Relaxed structures: Ru4Ge3Si

In Ru4Ge3Si, every Ge atom was replaced by C, Sn or Pb. Each began in the structure of Ru4Ge3Si, and the atoms and the lattice relaxed within its symmetry.

Ru4Ge3Si (R3), relaxed in LAK (VASP):
{"group": "R3", "cell": {"a": 6.931, "c": 8.365}, "sites": [["Ge", "9b", 0.0516, 0.7739, 0.8626], ["Ru", "3a", 0, 0, 0.127], ["Ru", "9b", 0.087, 0.4169, 0.2897], ["Si", "3a", 0, 0, 0.4162]]}

Ru4C3Si (R3), relaxed in PBEsol (VASP):
{"group": "R3", "cell": {"a": 6.057, "c": 8.545}, "sites": [["C", "9b", 0.0446, 0.5829, 0.5105], ["Ru", "3a", 0, 0, 0.1678], ["Ru", "9b", 0.0318, 0.449, 0.2908], ["Si", "3a", 0, 0, 0.4283]]}

Ru4Sn3Si (R3), relaxed in r2SCAN (VASP):
{"group": "R3", "cell": {"a": 7.276, "c": 8.518}, "sites": [["Ru", "3a", 0, 0, 0.1258], ["Ru", "9b", 0.1036, 0.419, 0.2853], ["Si", "3a", 0, 0, 0.4174], ["Sn", "9b", 0.051, 0.7768, 0.867]]}

Ru4Sn3Si (R3), relaxed in PBEsol (VASP):
{"group": "R3", "cell": {"a": 7.229, "c": 8.475}, "sites": [["Ru", "3a", 0, 0, 0.1244], ["Ru", "9b", 0.1043, 0.4175, 0.286], ["Si", "3a", 0, 0, 0.4158], ["Sn", "9b", 0.0501, 0.7765, 0.8673]]}

Ru4Pb3Si (R3), relaxed in r2SCAN (VASP):
{"group": "R3", "cell": {"a": 7.523, "c": 8.668}, "sites": [["Pb", "9b", 0.0571, 0.7823, 0.8711], ["Ru", "3a", 0, 0, 0.1372], ["Ru", "9b", 0.1102, 0.4311, 0.2771], ["Si", "3a", 0, 0, 0.4181]]}

Ru4Pb3Si (R3), relaxed in LAK (VASP):
{"group": "R3", "cell": {"a": 7.657, "c": 8.809}, "sites": [["Pb", "9b", 0.0566, 0.608, 0.5372], ["Ru", "3a", 0, 0, 0.1437], ["Ru", "9b", 0.1075, 0.4339, 0.2748], ["Si", "3a", 0, 0, 0.4204]]}

Ru4Pb3Si (R3), held on the lattice of Ru4Ge3Si, relaxed in r2SCAN (VASP):
{"group": "R3", "cell": {"a": 6.85, "c": 8.278}, "sites": [["Pb", "9b", 0.0464, 0.7773, 0.8682], ["Ru", "3a", 0, 0, 0.1218], ["Ru", "9b", 0.1108, 0.4104, 0.2873], ["Si", "3a", 0, 0, 0.4118]]}

Ru4Pb3Si (R3), held on the lattice of Ru4Ge3Si, relaxed in PBEsol (VASP):
{"group": "R3", "cell": {"a": 6.813, "c": 8.239}, "sites": [["Pb", "9b", 0.0461, 0.7772, 0.8682], ["Ru", "3a", 0, 0, 0.1208], ["Ru", "9b", 0.111, 0.4096, 0.2879], ["Si", "3a", 0, 0, 0.4109]]}
